Monoclinic Ru2RhCo from first principles

This crystal was modelled from Ru2IrCo (C2/m; itself made from RuIr by substitution) by replacing Ir by Rh.

GPAW relaxed the cell in PBE, with GPAW's PBE PAW data sets, plane waves to 650 eV, Gaussian smearing of 0.1 eV. A copy was also relaxed with the machine-learned potential MACE-MPA-0.

Computing times, on virtual CPUs of a shared server
Method | k-points | One run
PBE (GPAW) | 15×15×8 | 8.9 min on 8 CPUs
MACE-MPA-0 | n/a | under 1 s on 1 CPU
One run is the wall time to compute the 4-atom cell from scratch, at fixed geometry with those k-points, plus any analysis of its bands, orbitals and charges, which differs between methods.

The density of states is a broadened average over interpolated bands, and can be 20% or more from the value at the Fermi level itself. The Fermi velocity is from interpolated bands, which at times puts it 10 to 20% too low. The spins were started parallel, and another order may lie lower.

Monoclinic, C2/m (No. 12), with a = 8.788 Å, b = 2.663 Å, c = 4.572 Å, β = 100.3°
Co 2d (0, 1/2, 1/2)
Ru 4i (0.247, 0, 0.741)
Rh 2a (0, 0, 0)

At 0 K, MACE-MPA-0 finds no imaginary vibration in a supercell of 32 atoms. In PBE it is unstable against its elements.

Property | PBE | MACE-MPA-0
Formation energy (eV/atom) | 0.129 | 0.137
Spin moment per atom (μB) | 0.20 | n/a
Volume per atom (Å³) | 13.16 | 13.40
Bulk modulus (GPa) | n/a | 272
Density of states at E_F (states/eV per atom) | 1.32 | n/a
Mean Fermi velocity (10⁵ m/s) | 3.9 | n/a

It has no band gap in PBE, and the states at the Fermi level are mainly Ru d and Co d. In Quantum ESPRESSO, PBE gives a spin moment per atom of 0.32 μB. Local-orbital LDA in the program SIESTA disagrees on the spin moment per atom, giving 0.00 μB.